Relaxed structures: Ca2VO4

The outermost plane of Ca on both faces of a (010) film of Ca2VO4 was replaced by Mg, Sr or Pb. The film has 21 atoms in its cell. They relaxed, at the in-plane lattice that an earlier step gave it.

A (010) film of Ca2VO4, about 14 Å thick (on the ordered crystal's own axes), spin-polarized, relaxed in PBEsol:
21
Lattice="3.1761 0 0 0 5.6227 0 0 0 25.5628" pbc="T T F"
O 1.588 3.654 6.549
Ca 0 5.076 6.809
O 0 1.516 7.747
V 1.588 2.747 8.116
O 0 3.989 8.691
Ca 0 0.475 9.91
O 1.588 2.123 9.878
Ca 0 3.265 11.108
O 1.588 4.927 11.083
O 0 1.214 12.315
V 1.588 0 12.781
O 0 4.408 13.248
O 1.588 0.696 14.479
Ca 0 2.358 14.455
O 1.588 3.5 15.685
Ca 0 5.148 15.653
O 0 1.634 16.872
V 1.588 2.876 17.447
O 0 4.107 17.816
Ca 0 0.547 18.754
O 1.588 1.969 19.013

A (010) film of Ca2VO4, about 14 Å thick (on the ordered crystal's own axes), with Mg for the outermost Ca, spin-polarized, relaxed in PBEsol:
21
Lattice="3.1761 0 0 0 5.6227 0 0 0 25.4641" pbc="T T F"
O 1.588 3.961 6.674
Mg 0 5.051 7.04
O 0 1.431 7.646
V 1.588 2.752 8.057
O 0 3.934 8.718
O 1.588 2.103 9.797
Ca 0 0.463 9.868
Ca 0 3.256 11.05
O 1.588 4.918 11.041
O 0 1.211 12.255
V 1.588 0 12.732
O 0 4.411 13.209
O 1.588 0.705 14.423
Ca 0 2.367 14.415
Ca 0 5.16 15.596
O 1.588 3.52 15.667
O 0 1.689 16.746
V 1.588 2.871 17.407
O 0 4.192 17.819
Mg 0 0.571 18.424
O 1.588 1.662 18.79

A (010) film of Ca2VO4, about 14 Å thick (on the ordered crystal's own axes), with Sr for the outermost Ca, spin-polarized, relaxed in PBEsol:
21
Lattice="3.1761 0 0 0 5.6227 0 0 0 25.4641" pbc="T T F"
O 1.588 3.492 6.424
Sr 0 5.115 6.564
O 0 1.535 7.744
V 1.588 2.747 8.073
O 0 4.01 8.589
O 1.588 2.138 9.843
Ca 0 0.478 9.851
O 1.588 4.931 11.03
Ca 0 3.268 11.067
O 0 1.215 12.27
V 1.588 0 12.732
O 0 4.407 13.194
O 1.588 0.692 14.434
Ca 0 2.354 14.397
O 1.588 3.484 15.622
Ca 0 5.145 15.613
O 0 1.612 16.875
V 1.588 2.876 17.391
O 0 4.087 17.72
Sr 0 0.508 18.9
O 1.588 2.13 19.04

A (010) film of Ca2VO4, about 14 Å thick (on the ordered crystal's own axes), with Pb for the outermost Ca, spin-polarized, relaxed in PBEsol:
21
Lattice="3.1761 0 0 0 5.6227 0 0 0 25.4641" pbc="T T F"
O 1.588 3.389 6.401
Pb 0 5.094 6.428
O 0 1.562 7.783
V 1.588 2.718 8.05
O 0 4.061 8.505
Ca 0 0.475 9.816
O 1.588 2.163 9.853
O 1.588 4.94 11.027
Ca 0 3.269 11.078
O 0 1.214 12.279
V 1.588 0 12.732
O 0 4.409 13.185
O 1.588 0.683 14.437
Ca 0 2.354 14.386
O 1.588 3.459 15.611
Ca 0 5.148 15.648
O 0 1.561 16.959
V 1.588 2.905 17.414
O 0 4.06 17.681
Pb 0 0.529 19.036
O 1.588 2.234 19.064
